Relaxed structures: Sn

Hydrostatic pressure was applied to Sn. The atoms and the lattice relaxed at each pressure.

Sn (Fd-3m), at 2 GPa, relaxed in AM05 (VASP):
{"group": "Fd-3m", "origin": 2, "cell": {"a": 6.459}, "sites": [["Sn", "8a", 0.125, 0.125, 0.125]]}

Sn (Fd-3m), at 2 GPa, relaxed in PBE (CP2K):
{"group": "Fd-3m", "origin": 2, "cell": {"a": 6.564}, "sites": [["Sn", "8a", 0.125, 0.125, 0.125]]}

Sn (Fd-3m), at 4 GPa, relaxed in AM05 (VASP):
{"group": "Fd-3m", "origin": 2, "cell": {"a": 6.38}, "sites": [["Sn", "8a", 0.125, 0.125, 0.125]]}

Sn (Fd-3m), at 4 GPa, relaxed in PBE (CP2K):
{"group": "Fd-3m", "origin": 2, "cell": {"a": 6.472}, "sites": [["Sn", "8a", 0.125, 0.125, 0.125]]}

Sn (Fd-3m), at 6 GPa, relaxed in AM05 (VASP):
{"group": "Fd-3m", "origin": 2, "cell": {"a": 6.312}, "sites": [["Sn", "8a", 0.125, 0.125, 0.125]]}
